Relaxed structures: Au3Ag4In2

In Au3Ag4In2, every Ag atom was replaced by Ni or Cu. Each began in the structure of Au3Ag4In2, and the atoms and the lattice relaxed within its symmetry.

Au3Ag4In2 (C2/m), relaxed in vdW-DF3-opt2 (Quantum ESPRESSO):
{"group": "C2/m", "cell": {"a": 9.579, "b": 4.144, "c": 8.878, "beta": 111.5}, "sites": [["Ag", "4i", 0.0039, 0, 0.6666], ["Ag", "4i", 0.1672, 0.5, 0.891], ["Au", "2a", 0, 0, 0], ["Au", "4i", 0.1643, 0.5, 0.5555], ["In", "4i", 0.1667, 0.5, 0.2268]]}

Au3Ag4In2 (C2/m), relaxed in HSE06 (our DFT code):
{"group": "C2/m", "cell": {"a": 9.639, "b": 4.163, "c": 8.912, "beta": 111.9}, "sites": [["Ag", "4i", 0.0037, 0, 0.6664], ["Ag", "4i", 0.1673, 0.5, 0.8906], ["Au", "2a", 0, 0, 0], ["Au", "4i", 0.1645, 0.5, 0.5547], ["In", "4i", 0.1669, 0.5, 0.2271]]}

Au3Ni4In2 (C2/m), relaxed in vdW-DF3-opt2 (Quantum ESPRESSO):
{"group": "C2/m", "cell": {"a": 8.01, "b": 4.121, "c": 8.196, "beta": 98.34}, "sites": [["Au", "2a", 0, 0, 0], ["Au", "4i", 0.1642, 0.5, 0.5699], ["In", "4i", 0.1675, 0.5, 0.2175], ["Ni", "4i", 0.0001, 0, 0.3299], ["Ni", "4i", 0.1673, 0.5, 0.8956]]}

Au3Cu4In2 (C2/m), unstable to distortion according to a learned potential, relaxed in vdW-DF3-opt2 (Quantum ESPRESSO):
{"group": "C2/m", "cell": {"a": 8.427, "b": 4.138, "c": 8.272, "beta": 102.32}, "sites": [["Au", "2a", 0, 0, 0], ["Au", "4i", 0.1656, 0.5, 0.5723], ["Cu", "4i", 0.0006, 0, 0.3397], ["Cu", "4i", 0.1694, 0.5, 0.8966], ["In", "4i", 0.1648, 0.5, 0.221]]}

Au3Cu4In2 (C2/m), unstable to distortion according to a learned potential, relaxed in r2SCAN (our DFT code):
{"group": "C2/m", "cell": {"a": 8.525, "b": 4.091, "c": 8.314, "beta": 103.7}, "sites": [["Au", "2a", 0, 0, 0], ["Au", "4i", 0.1649, 0.5, 0.5706], ["Cu", "4i", 0.0001, 0, 0.338], ["Cu", "4i", 0.1687, 0.5, 0.8951], ["In", "4i", 0.1656, 0.5, 0.2205]]}

Au3Cu4In2 (C2/m), unstable to distortion according to a learned potential, relaxed in HSE06 (our DFT code):
{"group": "C2/m", "cell": {"a": 8.631, "b": 4.103, "c": 8.366, "beta": 104.36}, "sites": [["Au", "2a", 0, 0, 0], ["Au", "4i", 0.1647, 0.5, 0.5673], ["Cu", "4i", 0.0001, 0, 0.6623], ["Cu", "4i", 0.1678, 0.5, 0.8933], ["In", "4i", 0.1666, 0.5, 0.2206]]}

Au3Cu4In2 (C2/m), held on the lattice of Au3Ag4In2, relaxed in PBEsol (our DFT code):
{"group": "C2/m", "cell": {"a": 9.468, "b": 4.095, "c": 8.799, "beta": 111.12}, "sites": [["Au", "2a", 0, 0, 0], ["Au", "4i", 0.1589, 0.5, 0.5586], ["Cu", "4i", 0.0096, 0, 0.6632], ["Cu", "4i", 0.1704, 0.5, 0.8939], ["In", "4i", 0.1655, 0.5, 0.2232]]}

Au3Cu4In2 (C2/m), held on the lattice of Au3Ag4In2, relaxed in vdW-DF3-opt2 (Quantum ESPRESSO):
{"group": "C2/m", "cell": {"a": 9.58, "b": 4.143, "c": 8.879, "beta": 111.5}, "sites": [["Au", "2a", 0, 0, 0], ["Au", "4i", 0.1588, 0.5, 0.5604], ["Cu", "4i", 0.014, 0, 0.6653], ["Cu", "4i", 0.1721, 0.5, 0.8944], ["In", "4i", 0.1625, 0.5, 0.2243]]}

Au3Cu4In2 (C2/m), held on the lattice of Au3Ag4In2, relaxed in HSE06 (our DFT code):
{"group": "C2/m", "cell": {"a": 9.641, "b": 4.159, "c": 8.916, "beta": 111.88}, "sites": [["Au", "2a", 0, 0, 0], ["Au", "4i", 0.158, 0.5, 0.5571], ["Cu", "4i", 0.0082, 0, 0.6629], ["Cu", "4i", 0.1715, 0.5, 0.8922], ["In", "4i", 0.1659, 0.5, 0.2244]]}
